Trigonal LaPrCF from first principles

This crystal was modelled from La2CF (R-3m; itself made from La2CCl by substitution) by making a 1 + 1 superlattice of La and Y (0001) planes, then replacing Y by Pr.

How was it computed?
Structure relaxed by PBEsol in the program VASP. Also run on that structure: rSCAN (VASP). Relaxed separately: the machine-learned potential SevenNet-l3i5.

Computing times, on virtual CPUs of a shared server
Method | k-points | One run
PBEsol (VASP) | 11×11×11 | 2.6 min on 8 CPUs
rSCAN (VASP) | 11×11×11 | 12 min on 4 CPUs
SevenNet-l3i5 | n/a | under 1 s on 1 CPU
One run is the wall time to compute the 4-atom cell from scratch, at fixed geometry with those k-points, plus any analysis of its bands, orbitals and charges, which differs between methods.

The formation energy's elemental references include diamond-cubic C. PBEsol: Without U the 4f levels lie too near the Fermi level. rSCAN: Without U the 4f levels lie too near the Fermi level. The spins were started parallel, and another order may lie lower.

Where are the atoms?
The crystal is trigonal (R3m). Its primitive cell in JSON:
{"lattice_angstrom": [[3.6807, 0.0, 0.0], [-1.8403, 3.1876, 0.0], [0.0, 2.125, 6.0225]], "species": ["C", "F", "Pr", "La"], "fractional": [[0.5056, 0.0112, 0.4832], [0.9946, 0.9892, 0.0162], [0.2447, 0.4894, 0.266], [0.7551, 0.5102, 0.7346]]}

What is known of its stability?
At 0 K, SevenNet-l3i5 finds no imaginary vibration in a supercell of 32 atoms.

What does the calculation predict?
Method | Formation energy (eV/atom) | Spin moment per atom (μB) | Volume per atom (Å³) | Bulk modulus (GPa)
PBEsol | −1.478 | 0.50 | 17.66 | n/a
SevenNet-l3i5 | −1.492 | n/a | 19.88 | 74
rSCAN | n/a | 0.52 | n/a | n/a

It has no band gap in PBEsol, and the states at the Fermi level are mainly Pr f.